Cubic RbRe2O6 from first principles

This crystal was derived from KOs2O6 (Fd-3m) by replacing K by Rb, then replacing Os by Re.

PBEsol: plane-wave DFT (VASP), gave the structure
HSE06: hybrid DFT (VASP), at the PBEsol geometry
PET-OMat-S: machine-learned potential, relaxed for itself
r2SCAN: meta-GGA DFT (VASP), at the PBEsol geometry

Computing times, on virtual CPUs of a shared server
Method | k-points | One run
PBEsol (VASP) | 6×6×6 | 99 s on 12 CPUs
r2SCAN (VASP) | 6×6×6 | 5.7 min on 8 CPUs
HSE06 (VASP) | 3×3×3 | 18 min on 16 CPUs
PET-OMat-S | n/a | under 1 s on 1 CPU
One run is the wall time to compute the 18-atom cell from scratch, at fixed geometry with those k-points, plus any analysis of its bands, orbitals and charges, which differs between methods.

The density of states is a broadened average over interpolated bands, and can be 20% or more from the value at the Fermi level itself. Bulk RbRe2O6 was computed with parallel spins. At its relaxed geometry under PBEsol, one antiparallel start ends about 45 meV per magnetic atom higher, and no other order was tried.

Property | Method and value
Formation energy (eV/atom) | PBEsol gives −1.667
Spin moment per atom (μB) | PBEsol gives 0.23, HSE06 gives 0.33, r2SCAN gives 0.33
Volume per atom (Å³) | PBEsol gives 14.93, PET-OMat-S gives 15.30
Bulk modulus (GPa) | PET-OMat-S gives 122
Density of states within 0.4 eV of E_F (states/eV per atom) | PBEsol gives 0.61, r2SCAN gives 0.32

It has no band gap in PBEsol, and the states at the Fermi level are mainly Re d and O p. LDA in the program Quantum ESPRESSO disagrees on the spin moment per atom, giving 0.00 μB.

At 0 K, PET-OMat-S finds it unstable, with imaginary vibration at the zone centre (down to 87i cm⁻¹).

{"space_group": "Fd-3m (No. 227, origin choice 1)", "abc_angstrom": [10.244, 10.244, 10.244], "angles": [90, 90, 90], "sites": [["O", "48f", 0, 0, 0.1877], ["Rb", "8b", 0, 0, 0.5], ["Re", "16c", 0.125, 0.125, 0.125]]}